Relaxed structures: CuAl2O4

In CuAl2O4, one Al atom in 8 was replaced by Be, C or Na. All runs used one cell of 28 atoms, in which the atoms and the lattice relaxed.

Be substituting for Al in CuAl2O4 (I41/amd), 1 in 8, spin-polarized, relaxed in PBEsol:
{"group": "P2/m", "cell": {"a": 5.685, "b": 5.712, "c": 7.957, "beta": 90.59}, "sites": [["Al", "1b", 0, 0.5, 0], ["Al", "1c", 0, 0, 0.5], ["Al", "1e", 0.5, 0.5, 0], ["Al", "4o", 0.2562, 0.2486, 0.254], ["Be", "1g", 0.5, 0, 0.5], ["Cu", "2m", 0.2549, 0, 0.871], ["Cu", "2n", 0.2454, 0.5, 0.6181], ["O", "2m", 0.0305, 0, 0.2611], ["O", "2m", 0.4736, 0, 0.2667], ["O", "2n", 0.0318, 0.5, 0.2392], ["O", "2n", 0.4756, 0.5, 0.2391], ["O", "4o", 0.2509, 0.2784, 0.013], ["O", "4o", 0.2525, 0.2184, 0.4897]]}

C substituting for Al in CuAl2O4 (I41/amd), 1 in 8, spin-polarized, relaxed in PBEsol:
28
Lattice="-4.0284 -3.9762 -0.1093 -4.1363 4.0819 -0.0612 -0.1718 -0.0529 -8.2987" pbc="T T T"
C -3.74 -2.341 -7.927
O -4.907 -2.769 -7.555
O -3.381 2.911 -7.524
O -3.088 -1.443 -7.275
Al -5.156 2.776 -7.308
O -5.17 1.009 -7.041
Cu -6.355 -1.633 -6.225
O -1.286 -1.072 -5.444
Al -5.199 0.972 -5.212
Al -3.132 -1.121 -5.116
O -5.021 -0.954 -5.061
O -3.248 0.901 -5.094
O -7.026 1.147 -5.113
Cu -4.21 3.93 -4.212
O -3.244 -0.879 -3.257
O -5.013 0.913 -3.288
Al -5.159 -0.987 -3.184
Al -3.126 0.998 -3.191
O -1.223 1.069 -2.974
O -3.054 2.909 -2.933
Cu -6.031 2.235 -2.33
O -5.305 -1.111 -1.318
O -3.039 1.001 -1.209
Al -1.175 0.943 -1.135
Al -3.149 2.861 -1.031
O -3.197 -2.727 -0.803
O -0.862 -0.836 -0.813
Cu -4.498 0.18 -0.217

Na substituting for Al in CuAl2O4 (I41/amd), 1 in 8, spin-polarized, relaxed in PBEsol:
{"group": "P2/m", "cell": {"a": 5.8, "b": 5.69, "c": 8.155, "beta": 92.06}, "sites": [["Al", "1a", 0, 0, 0], ["Al", "1f", 0, 0.5, 0.5], ["Al", "1h", 0.5, 0.5, 0.5], ["Al", "4o", 0.2414, 0.2511, 0.2542], ["Cu", "2m", 0.2563, 0, 0.63], ["Cu", "2n", 0.2605, 0.5, 0.8807], ["Na", "1d", 0.5, 0, 0], ["O", "2m", 0.0176, 0, 0.24], ["O", "2m", 0.45, 0, 0.2684], ["O", "2n", 0.0175, 0.5, 0.2702], ["O", "2n", 0.4688, 0.5, 0.2678], ["O", "4o", 0.2201, 0.2438, 0.0258], ["O", "4o", 0.2475, 0.2798, 0.4903]]}
